Computed properties of K3AlP2 (C2/c)

K3AlP2 was built from K3BP2 (C2/c) by replacing B by Al.

Method
Our DFT code relaxed the cell in r2SCAN, with our DFT code's soft PAW datasets, plane waves to 500 eV, Gaussian smearing of 0.02 eV. A copy was also relaxed with the hybrid HSE06 (our DFT code) and PBEsol (our DFT code).

Computing times, on virtual CPUs of a shared AMD EPYC server
Method | k-points | One run
r2SCAN (our DFT code) | 4×4×3 | 79 s on 1 CPU
r2SCAN (VASP) | 4×4×3 | not given
PBEsol (our DFT code) | 4×4×3 | 37 s on 1 CPU
SCAN (GPAW) | 4×4×3 | not given
LMBJ (VASP) | 4×4×3 | not given
HSE06 (our DFT code) | 4×4×3 | 2.3 min on 2 CPUs
DD-RSH-CAM (our DFT code) | 2×2×2 | 85 s on 1 CPU
One run is the wall time to compute the 12-atom cell from scratch, at fixed geometry with those k-points, plus any analysis of its bands, orbitals and charges, which differs between methods. One run of DD-RSH-CAM (our DFT code) leaves out the run for its permittivity.

The cell's proportions changed by 80% as it relaxed. The formation energy's elemental references include orthorhombic P.

Structure
The crystal is monoclinic (C2/c). Its primitive cell in POSCAR format:
K3AlP2
1.0
7.0322 -4.1889 0.9738
7.0322 4.1889 0.9738
-3.1014 0 7.1708
Al P K
2 4 6
Direct
0.2533 0.7467 0.25
0.7467 0.2533 0.75
0.9074 0.3598 0.6679
0.0926 0.6402 0.3321
0.6402 0.0926 0.8321
0.3598 0.9074 0.1679
0.8454 0.1546 0.25
0.1546 0.8454 0.75
0.7473 0.7165 0.9927
0.2527 0.2835 0.0073
0.2835 0.2527 0.5073
0.7165 0.7473 0.4927

Properties
Property | Method and value
Band gap (eV) | r2SCAN gives 1.43, HSE06 gives 1.79, PBEsol gives 1.07
Formation energy (eV/atom) | r2SCAN gives −0.468, HSE06 gives −0.389, PBEsol gives −0.298
Volume per atom (Å³) | r2SCAN gives 37.31, HSE06 gives 37.59, PBEsol gives 36.25
Bulk modulus (GPa) | PBEsol gives 15

In r2SCAN the gap is indirect; the valence edge is mainly P p; the conduction edge is mainly K s and P s. The hybrid DD-RSH-CAM in our DFT code disagrees on the band gap, giving 2.53 eV. LMBJ in the program VASP disagrees on the band gap, giving 2.33 eV.

Stability
At 0 K, PBEsol finds no imaginary vibration at the zone centre, though the machine-learned potential MACE-MPA-0+D3(BJ) finds almost no stiffness against one strain.